Relaxed structures: NiCu

Films of NiCu with (100) faces were cut to different thicknesses. Each has the bulk's composition, and bare surfaces. Indices refer to the conventional cell of the ordered crystal (C2/m). On the cubic axes of the simpler crystal in which Ni and Cu aren't told apart, (100) is of the type {111}. The in-plane lattice was held at the bulk's, and all atoms relaxed.

The (100) surface of NiCu (C2/m), 4.0 Å film, spin-polarized, relaxed in PBEsol (Quantum ESPRESSO):
4
Lattice="2.4762 0 0 0 4.3097 0 0 0 15.0419" pbc="T T F"
Cu 1.238 3.622 6.479
Ni 0 1.465 6.57
Ni 1.238 2.134 8.472
Cu 0 4.287 8.562

The (100) surface of NiCu (C2/m), 8.1 Å film, spin-polarized, relaxed in PBEsol (Quantum ESPRESSO):
8
Lattice="2.4762 0 0 0 4.3097 0 0 0 19.0833" pbc="T T F"
Cu 1.238 3.623 6.468
Ni 0 1.48 6.576
Ni 1.238 2.136 8.519
Cu 0 4.3 8.533
Ni 1.238 0.753 10.565
Cu 0 2.898 10.551
Ni 0 1.409 12.507
Cu 1.238 3.576 12.615

The (100) surface of NiCu (C2/m), 12.1 Å film, spin-polarized, relaxed in PBEsol (Quantum ESPRESSO):
12
Lattice="2.4762 0 0 0 4.3097 0 0 0 23.1247" pbc="T T F"
Cu 1.238 3.625 6.468
Ni 0 1.482 6.573
Ni 1.238 2.137 8.517
Cu 0 4.304 8.535
Cu 0 2.897 10.543
Ni 1.238 0.761 10.57
Ni 0 1.417 12.555
Cu 1.238 3.591 12.582
Ni 0 0.042 14.608
Cu 1.238 2.184 14.59
Ni 1.238 0.697 16.552
Cu 0 2.863 16.657

The (100) surface of NiCu (C2/m), 16.2 Å film, spin-polarized, relaxed in PBEsol (Quantum ESPRESSO):
16
Lattice="2.4762 0 0 0 4.3097 0 0 0 27.1662" pbc="T T F"
Cu 1.238 3.634 6.463
Ni 0 1.49 6.566
Cu 0 0 8.532
Ni 1.238 2.142 8.508
Cu 0 2.894 10.54
Ni 1.238 0.757 10.567
Ni 0 1.423 12.553
Cu 1.238 3.599 12.583
Ni 0 0.045 14.613
Cu 1.238 2.179 14.583
Ni 1.238 0.711 16.599
Cu 0 2.884 16.626
Cu 0 1.468 18.634
Ni 1.238 3.635 18.658
Ni 0 4.288 20.6
Cu 1.238 2.144 20.703
